Crystal record: TbFe4Cd (P63/mmc)

The starting structure is that of Cu2Cd (P63/mmc), with the Cd on one of its sites replaced by Tb, and Cu replaced by Fe.

VASP relaxed the atoms and the lattice in PBE, with PBE PAW potentials (Fe_pv, Cd, Tb_3), a 520 eV cutoff, Gaussian smearing of 0.1 eV and 6×6×2 k-points along the computed cell's own vectors. The spins are collinear and spin–orbit coupling is left out, so no moment has an orbital part. An atom's moment is the part within a sphere round it, so the atoms' moments needn't add up to the cell's. In a test, such moments on V to Ni lay typically 0.2 to 0.4 μB from measured ordered moments.

Computing times, on virtual CPUs of a shared Intel Xeon server
Method | k-points | Work | Runs | Total CPU time
PBE (VASP) | 6×6×2 | 1 cell of 24 atoms, relaxed | 2 | 2.9 h
A total includes any relaxation, mostly from another method's geometry, and further runs for band edges, spin states, other properties or references, whose cells and meshes can differ.

The 4f electrons of Tb are frozen in the core, as in Tb³⁺, so no computed moment includes theirs. By Hund's rules the free ion has 9 μB, from spin and orbit together, and a crystal's field can lower that. The PBE formation energy is against the pure elements, each relaxed by the same method, and has no fitted corrections. In a test on known compounds, such values lay typically 0.05 eV per atom from measured enthalpies, and over 0.18 in one case of ten.

The crystal is hexagonal, P63/mmc (No. 194), with a = 5.087 Å, c = 16.526 Å. These and the sites are of the conventional cell, and the computed one has 24 atoms.

Element | Site | Position | Spin moment in PBE, without the 4f electrons of Tb (μB)
Fe | 6h | 0.1687, 0.3373, 1/4 | 2.26
Fe | 4f | 1/3, 2/3, 0.1259 | 2.25
Fe | 6g | 0, 1/2, 0 | 2.30
Cd | 4e | 0, 0, 0.0915 | −0.06
Tb | 4f | 2/3, 1/3, 0.1524 | −0.46

Net spin moment of the 24-atom cell, without the 4f electrons of Tb: PBE gives 33.66 μB
Formation energy: PBE gives 0.037 eV/atom
Volume: PBE gives 15.43 Å³ per atom

In PBE the state given has antiparallel spins that don't cancel, and no gap or one of under 0.1 eV. Its spins started with sizes of 3 μB on Fe. The crystal was relaxed from a start with parallel spins. No other order was tried, so the true one is left open. The relaxation kept the symmetry of the atoms and their starting spins. Any distortions of under 0.02 Å were then averaged out.

As the formation energy is positive, the crystal is unstable against its elements in this method.